Relaxed structures: LiCuVO4

Biaxial strain was applied to LiCuVO4 in the (010) plane. Positive strain is tensile. The atoms and the rest of the lattice relaxed, so that the only stress is the imposed one.

LiCuVO4 (Imma), spin-polarized, relaxed in PBEsol (Quantum ESPRESSO) (doubtful):
{"group": "Imma", "cell": {"a": 5.638, "b": 5.736, "c": 8.711}, "sites": [["Cu", "4a", 0, 0, 0], ["Li", "4d", 0.25, 0.25, 0.75], ["O", "8h", 0, 0.0131, 0.2729], ["O", "8i", 0.2359, 0.25, 0.9994], ["V", "4e", 0, 0.25, 0.3846]]}

LiCuVO4 (Imma), -1.5% biaxial strain in the (010) plane, spin-polarized, relaxed in PBEsol (Quantum ESPRESSO) (doubtful):
{"group": "Imma", "cell": {"a": 5.553, "b": 5.8, "c": 8.579}, "sites": [["Cu", "4a", 0, 0, 0], ["Li", "4d", 0.25, 0.25, 0.75], ["O", "8h", 0, 0.0146, 0.2718], ["O", "8i", 0.2354, 0.25, 0.9965], ["V", "4e", 0, 0.25, 0.3844]]}

LiCuVO4 (Imma), -3% biaxial strain in the (010) plane, spin-polarized, relaxed in PBEsol (Quantum ESPRESSO) (doubtful):
{"group": "Imma", "cell": {"a": 5.468, "b": 5.868, "c": 8.449}, "sites": [["Cu", "4a", 0, 0, 0], ["Li", "4d", 0.25, 0.25, 0.75], ["O", "8h", 0, 0.016, 0.2708], ["O", "8i", 0.2349, 0.25, 0.9937], ["V", "4e", 0, 0.25, 0.3841]]}

LiCuVO4 (Imma), -4.5% biaxial strain in the (010) plane, spin-polarized, relaxed in PBEsol (Quantum ESPRESSO) (doubtful):
{"group": "Imma", "cell": {"a": 5.384, "b": 5.939, "c": 8.318}, "sites": [["Cu", "4a", 0, 0, 0], ["Li", "4d", 0.25, 0.25, 0.75], ["O", "8h", 0, 0.0172, 0.2689], ["O", "8i", 0.235, 0.25, 0.9915], ["V", "4e", 0, 0.25, 0.3829]]}

LiCuVO4 (Imma), -4.5% biaxial strain in the (010) plane, other dimensions held, spin-polarized, relaxed in PBEsol (Quantum ESPRESSO) (doubtful):
{"group": "Imma", "cell": {"a": 5.384, "b": 5.736, "c": 8.318}, "sites": [["Cu", "4a", 0, 0, 0], ["Li", "4d", 0.25, 0.25, 0.75], ["O", "8h", 0, 0.0113, 0.2649], ["O", "8i", 0.2388, 0.25, 0.9924], ["V", "4e", 0, 0.25, 0.3804]]}
